Relaxed structures: NbIr3

In NbIr3, every Ir atom was replaced by Co or Rh. Each began in the structure of NbIr3, and the atoms and the lattice relaxed within its symmetry.

NbCo3 (Pm-3m), held on the lattice of NbIr3, spin-polarized, relaxed in PBEsol (VASP):
{"group": "Pm-3m", "cell": {"a": 3.882}, "sites": [["Co", "3c", 0, 0.5, 0.5], ["Nb", "1a", 0, 0, 0]]}
